Relaxed structures: GaAl2P2As

In GaAl2P2As, every Ga atom was replaced by B or In. Each began in the structure of GaAl2P2As, and the atoms and the lattice relaxed within its symmetry.

GaAl2P2As (I-4m2), relaxed in LDA (ABINIT):
{"group": "I-4m2", "cell": {"a": 3.876, "c": 16.43}, "sites": [["Al", "4e", 0, 0, 0.3374], ["As", "2c", 0, 0.5, 0.25], ["Ga", "2a", 0, 0, 0], ["P", "4f", 0, 0.5, 0.5812]]}

GaAl2P2As (I-4m2), relaxed in SCAN (VASP):
{"group": "I-4m2", "cell": {"a": 3.91, "c": 16.571}, "sites": [["Al", "4e", 0, 0, 0.3372], ["As", "2c", 0, 0.5, 0.25], ["Ga", "2a", 0, 0, 0], ["P", "4f", 0, 0.5, 0.5818]]}

BAl2P2As (I-4m2), relaxed in LDA (ABINIT):
{"group": "I-4m2", "cell": {"a": 3.612, "c": 16.109}, "sites": [["Al", "4e", 0, 0, 0.3444], ["As", "2c", 0, 0.5, 0.25], ["B", "2a", 0, 0, 0], ["P", "4f", 0, 0.5, 0.5653]]}

BAl2P2As (I-4m2), relaxed in SCAN (VASP):
{"group": "I-4m2", "cell": {"a": 3.65, "c": 16.213}, "sites": [["Al", "4e", 0, 0, 0.3442], ["As", "2c", 0, 0.5, 0.25], ["B", "2a", 0, 0, 0], ["P", "4f", 0, 0.5, 0.5661]]}

InAl2P2As (I-4m2), relaxed in LDA (ABINIT):
{"group": "I-4m2", "cell": {"a": 3.975, "c": 16.847}, "sites": [["Al", "4e", 0, 0, 0.3332], ["As", "2c", 0, 0.5, 0.25], ["In", "2a", 0, 0, 0], ["P", "4f", 0, 0.5, 0.5906]]}

InAl2P2As (I-4m2), relaxed in SCAN (VASP):
{"group": "I-4m2", "cell": {"a": 4.008, "c": 17.01}, "sites": [["Al", "4e", 0, 0, 0.333], ["As", "2c", 0, 0.5, 0.25], ["In", "2a", 0, 0, 0], ["P", "4f", 0, 0.5, 0.5911]]}

InAl2P2As (I-4m2), held on the lattice of GaAl2P2As, relaxed in LDA (ABINIT):
{"group": "I-4m2", "cell": {"a": 3.876, "c": 16.43}, "sites": [["Al", "4e", 0, 0, 0.3331], ["As", "2c", 0, 0.5, 0.25], ["In", "2a", 0, 0, 0], ["P", "4f", 0, 0.5, 0.5909]]}

InAl2P2As (I-4m2), held on the lattice of GaAl2P2As, relaxed in SCAN (VASP):
{"group": "I-4m2", "cell": {"a": 3.91, "c": 16.571}, "sites": [["Al", "4e", 0, 0, 0.333], ["As", "2c", 0, 0.5, 0.25], ["In", "2a", 0, 0, 0], ["P", "4f", 0, 0.5, 0.5912]]}
